Relaxed structures: YbCu2

In YbCu2, one Cu atom in 24 (site 1 of 2) was replaced by Mn or Pd. All runs used one cell of 36 atoms, in which the atoms and the lattice relaxed.

YbCu2 (P63/mmc), relaxed in r2SCAN (our DFT code):
{"group": "P6_3/mmc", "cell": {"a": 5.176, "c": 8.415}, "sites": [["Cu", "2a", 0, 0, 0], ["Cu", "6h", 0.1651, 0.3302, 0.25], ["Yb", "4f", "1/3", "2/3", 0.5593]]}

YbCu2 (P63/mmc), relaxed in PBEsol (our DFT code):
{"group": "P6_3/mmc", "cell": {"a": 5.115, "c": 8.387}, "sites": [["Cu", "2a", 0, 0, 0], ["Cu", "6h", 0.1658, 0.3316, 0.25], ["Yb", "4f", "1/3", "2/3", 0.56]]}

YbCu2 (P63/mmc), relaxed in SG4 (VASP):
{"group": "P6_3/mmc", "cell": {"a": 5.055, "c": 8.428}, "sites": [["Cu", "2a", 0, 0, 0], ["Cu", "6h", 0.1665, 0.333, 0.25], ["Yb", "4f", "1/3", "2/3", 0.5624]]}

YbCu2 (P63/mmc), relaxed in r2SCAN+rVV10 (our DFT code):
{"group": "P6_3/mmc", "cell": {"a": 5.135, "c": 8.381}, "sites": [["Cu", "2a", 0, 0, 0], ["Cu", "6h", 0.1654, 0.3309, 0.75], ["Yb", "4f", "1/3", "2/3", 0.0595]]}

Mn substituting for Cu (site 1 of 2) in YbCu2 (P63/mmc), 1 in 24, spin-polarized, relaxed in r2SCAN (our DFT code):
{"group": "P-31m", "cell": {"a": 9.006, "c": 8.414}, "sites": [["Cu", "1b", 0, 0, 0.5], ["Cu", "2c", "1/3", "2/3", 0], ["Cu", "2d", "1/3", "2/3", 0.5], ["Cu", "6k", 0, 0.1675, 0.2507], ["Cu", "12l", 0.1686, 0.5025, 0.2508], ["Mn", "1a", 0, 0, 0], ["Yb", "6k", 0, 0.3334, 0.5603], ["Yb", "6k", 0, 0.3363, 0.9413]]}

Mn substituting for Cu (site 1 of 2) in YbCu2 (P63/mmc), 1 in 24, spin-polarized, relaxed in PBEsol (our DFT code):
{"group": "P-31m", "cell": {"a": 8.873, "c": 8.397}, "sites": [["Cu", "1b", 0, 0, 0.5], ["Cu", "2c", "1/3", "2/3", 0], ["Cu", "2d", "1/3", "2/3", 0.5], ["Cu", "6k", 0, 0.1672, 0.2493], ["Cu", "12l", 0.1676, 0.5017, 0.2506], ["Mn", "1a", 0, 0, 0], ["Yb", "6k", 0, 0.3333, 0.5608], ["Yb", "6k", 0, 0.3346, 0.9406]]}

Mn substituting for Cu (site 1 of 2) in YbCu2 (P63/mmc), 1 in 24, spin-polarized, relaxed in r2SCAN+rVV10 (our DFT code):
{"group": "P-31m", "cell": {"a": 8.936, "c": 8.378}, "sites": [["Cu", "1b", 0, 0, 0.5], ["Cu", "2c", "1/3", "2/3", 0], ["Cu", "2d", "1/3", "2/3", 0.5], ["Cu", "6k", 0, 0.1677, 0.2508], ["Cu", "12l", 0.1682, 0.5021, 0.2507], ["Mn", "1a", 0, 0, 0], ["Yb", "6k", 0, 0.3334, 0.5604], ["Yb", "6k", 0, 0.3363, 0.9409]]}

Pd substituting for Cu (site 1 of 2) in YbCu2 (P63/mmc), 1 in 24, relaxed in r2SCAN (our DFT code):
{"group": "P-31m", "cell": {"a": 8.938, "c": 8.507}, "sites": [["Cu", "1b", 0, 0, 0.5], ["Cu", "2c", "1/3", "2/3", 0], ["Cu", "2d", "1/3", "2/3", 0.5], ["Cu", "6k", 0, 0.1674, 0.2561], ["Cu", "12l", 0.1682, 0.5019, 0.2499], ["Pd", "1a", 0, 0, 0], ["Yb", "6k", 0, 0.3328, 0.9397], ["Yb", "6k", 0, 0.3342, 0.5603]]}

Pd substituting for Cu (site 1 of 2) in YbCu2 (P63/mmc), 1 in 24, relaxed in PBEsol (our DFT code):
{"group": "P-31m", "cell": {"a": 8.847, "c": 8.46}, "sites": [["Cu", "1b", 0, 0, 0.5], ["Cu", "2c", "1/3", "2/3", 0], ["Cu", "2d", "1/3", "2/3", 0.5], ["Cu", "6k", 0, 0.1678, 0.2558], ["Cu", "12l", 0.1677, 0.5015, 0.2499], ["Pd", "1a", 0, 0, 0], ["Yb", "6k", 0, 0.3328, 0.9393], ["Yb", "6k", 0, 0.3341, 0.5608]]}

Pd substituting for Cu (site 1 of 2) in YbCu2 (P63/mmc), 1 in 24, relaxed in SG4 (VASP):
{"group": "P-31m", "cell": {"a": 8.741, "c": 8.498}, "sites": [["Cu", "1b", 0, 0, 0.5], ["Cu", "2c", "1/3", "2/3", 0], ["Cu", "2d", "1/3", "2/3", 0.5], ["Cu", "6k", 0, 0.1683, 0.2561], ["Cu", "12l", 0.167, 0.501, 0.2497], ["Pd", "1a", 0, 0, 0], ["Yb", "6k", 0, 0.3317, 0.938], ["Yb", "6k", 0, 0.3342, 0.5636]]}

Pd substituting for Cu (site 1 of 2) in YbCu2 (P63/mmc), 1 in 24, relaxed in r2SCAN+rVV10 (our DFT code):
{"group": "P-31m", "cell": {"a": 8.875, "c": 8.462}, "sites": [["Cu", "1b", 0, 0, 0.5], ["Cu", "2c", "1/3", "2/3", 0], ["Cu", "2d", "1/3", "2/3", 0.5], ["Cu", "6k", 0, 0.1676, 0.2562], ["Cu", "12l", 0.168, 0.5017, 0.2498], ["Pd", "1a", 0, 0, 0], ["Yb", "6k", 0, 0.3328, 0.9396], ["Yb", "6k", 0, 0.3343, 0.5605]]}
